Monoclinic Fe2Co3Ga from first principles

This crystal was derived from Co5Ga (C2/m) by replacing 40% of the Co by Fe in an ordered pattern.

Method
Our DFT code relaxed the cell in r2SCAN, with our DFT code's soft PAW datasets, plane waves to 500 eV, Gaussian smearing of 0.1 eV. A copy was also relaxed with the hybrid HSE06 (our DFT code) and PBEsol (our DFT code).

Computing times, on virtual CPUs of a shared AMD EPYC server
Method | k-points | One run
r2SCAN (our DFT code) | 11×11×7 | 2.4 min on 2 CPUs
r2SCAN (VASP) | 11×11×7 | not given
PBEsol (our DFT code) | 11×11×7 | 2.2 min on 1 CPU
r2SCAN (our DFT code, second run) | 11×11×7 | 73 s on 2 CPUs
HSE06 (our DFT code) | 9×9×6 | 2.2 min on 8 CPUs
PBEsol+DMFT (w2dynamics) | 10×10×10 | not given
One run is the wall time to compute the 6-atom cell from scratch, at fixed geometry with those k-points, plus any analysis of its bands, orbitals and charges, which differs between methods. DMFT's k-points and times are for primitive cells, which can have fewer atoms, and one run covers its bands and all the iterations of its loop.

The cell's proportions changed by 33% as it relaxed. r2SCAN tends to overstate a metal's moments. HSE06 tends to make a metal's bands too wide and its moments too large, so a GGA is often nearer to measurement. The density of states is a broadened average over interpolated bands, and can be 20% or more from the value at the Fermi level itself. Bulk Fe2Co3Ga was computed with parallel spins. At its relaxed geometry under PBEsol, the lower of two antiparallel starts ends about 120 meV per magnetic atom higher, and no other order was tried.

Structure
The crystal is monoclinic (C2/m). Its primitive cell in POSCAR format:
Fe2Co3Ga
1.0
4.2428 -1.9996 -0.4899
4.2428 1.9996 -0.4899
-2.2596 0 4.3641
Co Fe Ga
3 2 1
Direct
0 0 0
0.3269 0.3269 0.1542
0.6731 0.6731 0.8458
0.343 0.343 0.6697
0.657 0.657 0.3303
0 0 0.5

Properties
Formation energy (eV/atom): r2SCAN gives −0.157, HSE06 gives −0.297, PBEsol gives −0.092
Spin moment per atom (μB): r2SCAN gives 1.80, HSE06 gives 1.95, PBEsol gives 1.58
Volume per atom (Å³): r2SCAN gives 11.60, HSE06 gives 12.20, PBEsol gives 11.15
Density of states within 0.4 eV of E_F (states/eV per atom): r2SCAN gives 0.55, HSE06 gives 0.32, PBEsol gives 0.84

It has no band gap in r2SCAN, and the states at the Fermi level are mainly Co d and Fe d. It has none in HSE06 either. Dynamical mean-field theory (PBEsol+DMFT in w2dynamics; U = 7.3 eV and J = 0.88 eV on Co d; U = 6.6 eV and J = 0.82 eV on Fe d) describes the paramagnet at 600 K. Such results depend on U and J. The paramagnet is a bad metal, in which d electrons of Fe scatter too strongly to form quasiparticles, so it has no mass enhancement. It has unscreened d moments of up to 2.3 μB.

Stability
At 0 K, the machine-learned potential MACE-MPA-0 finds no imaginary vibration in a supercell of 48 atoms.